Relaxed structures: Sc3AlN4

In Sc3AlN4, every Sc atom was replaced by Ga or In. Each began in the structure of Sc3AlN4, and the atoms and the lattice relaxed within its symmetry.

Sc3AlN4 (C2/m), relaxed in LDA (SIESTA):
{"group": "C2/m", "cell": {"a": 9.668, "b": 4.38, "c": 8.706, "beta": 116.81}, "sites": [["Al", "4i", 0.1269, 0.5, 0.439], ["N", "4i", 0.1133, 0.5, 0.6742], ["N", "4i", 0.1238, 0, 0.9359], ["N", "4i", 0.1276, 0.5, 0.195], ["N", "4i", 0.1365, 0, 0.443], ["Sc", "4i", 0.1199, 0, 0.6817], ["Sc", "4i", 0.123, 0.5, 0.9355], ["Sc", "4i", 0.1303, 0, 0.1942]]}

Ga3AlN4 (C2/m), relaxed in r2SCAN (VASP):
{"group": "C2/m", "cell": {"a": 9.345, "b": 4.177, "c": 8.366, "beta": 116.54}, "sites": [["Al", "4i", 0.1261, 0.5, 0.4386], ["Ga", "4i", 0.1223, 0, 0.6849], ["Ga", "4i", 0.1237, 0.5, 0.9365], ["Ga", "4i", 0.1281, 0, 0.1905], ["N", "4i", 0.1184, 0.5, 0.6791], ["N", "4i", 0.1252, 0.5, 0.193], ["N", "4i", 0.126, 0, 0.9384], ["N", "4i", 0.1304, 0, 0.4399]]}

Ga3AlN4 (C2/m), relaxed in PBEsol (VASP):
{"group": "C2/m", "cell": {"a": 9.349, "b": 4.178, "c": 8.371, "beta": 116.55}, "sites": [["Al", "4i", 0.126, 0.5, 0.4384], ["Ga", "4i", 0.1221, 0, 0.6849], ["Ga", "4i", 0.1239, 0.5, 0.9368], ["Ga", "4i", 0.1281, 0, 0.1903], ["N", "4i", 0.1188, 0.5, 0.6794], ["N", "4i", 0.1252, 0.5, 0.1928], ["N", "4i", 0.126, 0, 0.9384], ["N", "4i", 0.1302, 0, 0.4398]]}

Ga3AlN4 (C2/m), relaxed in LDA (SIESTA):
{"group": "C2/m", "cell": {"a": 9.306, "b": 4.159, "c": 8.333, "beta": 116.55}, "sites": [["Al", "4i", 0.1261, 0.5, 0.4384], ["Ga", "4i", 0.1218, 0, 0.6849], ["Ga", "4i", 0.1238, 0.5, 0.9368], ["Ga", "4i", 0.1285, 0, 0.1905], ["N", "4i", 0.1185, 0.5, 0.679], ["N", "4i", 0.1252, 0.5, 0.193], ["N", "4i", 0.126, 0, 0.9384], ["N", "4i", 0.1304, 0, 0.4399]]}

In3AlN4 (C2/m), unstable to distortion according to a learned potential, relaxed in r2SCAN (VASP):
{"group": "C2/m", "cell": {"a": 10.037, "b": 4.565, "c": 9.058, "beta": 116.23}, "sites": [["Al", "4i", 0.1287, 0.5, 0.4425], ["In", "4i", 0.1191, 0, 0.6788], ["In", "4i", 0.1215, 0.5, 0.9324], ["In", "4i", 0.1316, 0, 0.1968], ["N", "4i", 0.105, 0.5, 0.6616], ["N", "4i", 0.1253, 0.5, 0.2068], ["N", "4i", 0.1278, 0, 0.9399], ["N", "4i", 0.1433, 0, 0.4461]]}

In3AlN4 (C2/m), unstable to distortion according to a learned potential, relaxed in PBEsol (VASP):
{"group": "C2/m", "cell": {"a": 10.026, "b": 4.552, "c": 9.048, "beta": 116.25}, "sites": [["Al", "4i", 0.1286, 0.5, 0.4423], ["In", "4i", 0.1188, 0, 0.6791], ["In", "4i", 0.1215, 0.5, 0.9326], ["In", "4i", 0.1319, 0, 0.1966], ["N", "4i", 0.105, 0.5, 0.6618], ["N", "4i", 0.1255, 0.5, 0.207], ["N", "4i", 0.1277, 0, 0.9399], ["N", "4i", 0.1429, 0, 0.4459]]}

In3AlN4 (C2/m), unstable to distortion according to a learned potential, relaxed in LDA (SIESTA):
{"group": "C2/m", "cell": {"a": 10.003, "b": 4.537, "c": 9.019, "beta": 116.17}, "sites": [["Al", "4i", 0.1288, 0.5, 0.4422], ["In", "4i", 0.118, 0, 0.679], ["In", "4i", 0.1212, 0.5, 0.9329], ["In", "4i", 0.1327, 0, 0.1968], ["N", "4i", 0.1041, 0.5, 0.6613], ["N", "4i", 0.1259, 0.5, 0.2073], ["N", "4i", 0.1277, 0, 0.94], ["N", "4i", 0.1436, 0, 0.4462]]}

Ga3AlN4 (C2/m), held on the lattice of Sc3AlN4, relaxed in r2SCAN (VASP):
{"group": "C2/m", "cell": {"a": 9.79, "b": 4.45, "c": 8.827, "beta": 116.76}, "sites": [["Al", "4i", 0.1256, 0.5, 0.4386], ["Ga", "4i", 0.1213, 0, 0.6819], ["Ga", "4i", 0.1242, 0.5, 0.9349], ["Ga", "4i", 0.1296, 0, 0.1937], ["N", "4i", 0.1189, 0.5, 0.197], ["N", "4i", 0.123, 0.5, 0.6754], ["N", "4i", 0.1285, 0, 0.4406], ["N", "4i", 0.1302, 0, 0.9389]]}

Ga3AlN4 (C2/m), held on the lattice of Sc3AlN4, relaxed in PBEsol (VASP):
{"group": "C2/m", "cell": {"a": 9.74, "b": 4.419, "c": 8.779, "beta": 116.81}, "sites": [["Al", "4i", 0.1256, 0.5, 0.4384], ["Ga", "4i", 0.1209, 0, 0.6833], ["Ga", "4i", 0.1241, 0.5, 0.9366], ["Ga", "4i", 0.1297, 0, 0.1926], ["N", "4i", 0.1206, 0.5, 0.1953], ["N", "4i", 0.122, 0.5, 0.6766], ["N", "4i", 0.1286, 0, 0.4401], ["N", "4i", 0.1291, 0, 0.939]]}

Ga3AlN4 (C2/m), held on the lattice of Sc3AlN4, relaxed in LDA (SIESTA):
{"group": "C2/m", "cell": {"a": 9.669, "b": 4.379, "c": 8.704, "beta": 116.81}, "sites": [["Al", "4i", 0.1258, 0.5, 0.4384], ["Ga", "4i", 0.1205, 0, 0.6839], ["Ga", "4i", 0.1239, 0.5, 0.937], ["Ga", "4i", 0.1301, 0, 0.1919], ["N", "4i", 0.1212, 0.5, 0.6769], ["N", "4i", 0.1215, 0.5, 0.1948], ["N", "4i", 0.1287, 0, 0.9391], ["N", "4i", 0.129, 0, 0.4399]]}
